Relaxed structures: Ta2PdS6

Biaxial strain was applied to Ta2PdS6 in the (001) plane. Positive strain is tensile. The atoms and the rest of the lattice relaxed, so that the only stress is the imposed one.

Ta2PdS6 (C2/m), -1.5% biaxial strain in the (001) plane, relaxed in r2SCAN+D3(BJ):
{"group": "C2/m", "cell": {"a": 11.654, "b": 3.228, "c": 9.957, "beta": 114.92}, "sites": [["Pd", "2a", 0, 0, 0], ["S", "4i", 0.0105, 0, 0.2405], ["S", "4i", 0.1573, 0.5, 0.5405], ["S", "4i", 0.2198, 0, 0.1271], ["Ta", "4i", 0.1861, 0.5, 0.2945]]}

Ta2PdS6 (C2/m), -1.5% biaxial strain in the (001) plane, relaxed in rVV10:
{"group": "C2/m", "cell": {"a": 11.748, "b": 3.263, "c": 10.117, "beta": 114.92}, "sites": [["Pd", "2a", 0, 0, 0], ["S", "4i", 0.0099, 0, 0.2404], ["S", "4i", 0.156, 0.5, 0.5399], ["S", "4i", 0.222, 0, 0.1283], ["Ta", "4i", 0.1865, 0.5, 0.2943]]}

Ta2PdS6 (C2/m), -0.75% biaxial strain in the (001) plane, relaxed in r2SCAN+D3(BJ):
{"group": "C2/m", "cell": {"a": 11.742, "b": 3.252, "c": 9.967, "beta": 115.27}, "sites": [["Pd", "2a", 0, 0, 0], ["S", "4i", 0.0116, 0, 0.2407], ["S", "4i", 0.1585, 0.5, 0.5405], ["S", "4i", 0.2189, 0, 0.1275], ["Ta", "4i", 0.1858, 0.5, 0.2944]]}

Ta2PdS6 (C2/m), -0.75% biaxial strain in the (001) plane, relaxed in rVV10:
{"group": "C2/m", "cell": {"a": 11.838, "b": 3.288, "c": 10.115, "beta": 115.2}, "sites": [["Pd", "2a", 0, 0, 0], ["S", "4i", 0.011, 0, 0.2409], ["S", "4i", 0.1573, 0.5, 0.5402], ["S", "4i", 0.2209, 0, 0.1284], ["Ta", "4i", 0.186, 0.5, 0.2942]]}

Ta2PdS6 (C2/m), +0.75% biaxial strain in the (001) plane, relaxed in r2SCAN+D3(BJ):
{"group": "C2/m", "cell": {"a": 11.919, "b": 3.301, "c": 9.97, "beta": 115.79}, "sites": [["Pd", "2a", 0, 0, 0], ["S", "4i", 0.0137, 0, 0.2417], ["S", "4i", 0.161, 0.5, 0.5411], ["S", "4i", 0.2167, 0, 0.1277], ["Ta", "4i", 0.1849, 0.5, 0.2941]]}

Ta2PdS6 (C2/m), +0.75% biaxial strain in the (001) plane, relaxed in rVV10:
{"group": "C2/m", "cell": {"a": 12.016, "b": 3.338, "c": 10.109, "beta": 115.69}, "sites": [["Pd", "2a", 0, 0, 0], ["S", "4i", 0.0132, 0, 0.2421], ["S", "4i", 0.1599, 0.5, 0.541], ["S", "4i", 0.2187, 0, 0.1283], ["Ta", "4i", 0.1851, 0.5, 0.2938]]}

Ta2PdS6 (C2/m), +1.5% biaxial strain in the (001) plane, relaxed in r2SCAN+D3(BJ):
{"group": "C2/m", "cell": {"a": 12.008, "b": 3.326, "c": 9.971, "beta": 116.03}, "sites": [["Pd", "2a", 0, 0, 0], ["S", "4i", 0.0148, 0, 0.2422], ["S", "4i", 0.1623, 0.5, 0.5415], ["S", "4i", 0.2156, 0, 0.1277], ["Ta", "4i", 0.1845, 0.5, 0.294]]}

Ta2PdS6 (C2/m), +1.5% biaxial strain in the (001) plane, relaxed in rVV10:
{"group": "C2/m", "cell": {"a": 12.105, "b": 3.362, "c": 10.105, "beta": 115.91}, "sites": [["Pd", "2a", 0, 0, 0], ["S", "4i", 0.0144, 0, 0.2427], ["S", "4i", 0.1613, 0.5, 0.5414], ["S", "4i", 0.2175, 0, 0.1282], ["Ta", "4i", 0.1847, 0.5, 0.2935]]}

Ta2PdS6 (C2/m), +1.5% biaxial strain in the (001) plane, other dimensions held, relaxed in r2SCAN+D3(BJ):
{"group": "C2/m", "cell": {"a": 12.009, "b": 3.326, "c": 9.994, "beta": 115.85}, "sites": [["Pd", "2a", 0, 0, 0], ["S", "4i", 0.0149, 0, 0.242], ["S", "4i", 0.1626, 0.5, 0.5418], ["S", "4i", 0.2154, 0, 0.1279], ["Ta", "4i", 0.1845, 0.5, 0.2942]]}

Ta2PdS6 (C2/m), +1.5% biaxial strain in the (001) plane, other dimensions held, relaxed in rVV10:
{"group": "C2/m", "cell": {"a": 12.106, "b": 3.362, "c": 10.139, "beta": 115.78}, "sites": [["Pd", "2a", 0, 0, 0], ["S", "4i", 0.0144, 0, 0.2423], ["S", "4i", 0.1615, 0.5, 0.5415], ["S", "4i", 0.2174, 0, 0.1287], ["Ta", "4i", 0.1848, 0.5, 0.2939]]}
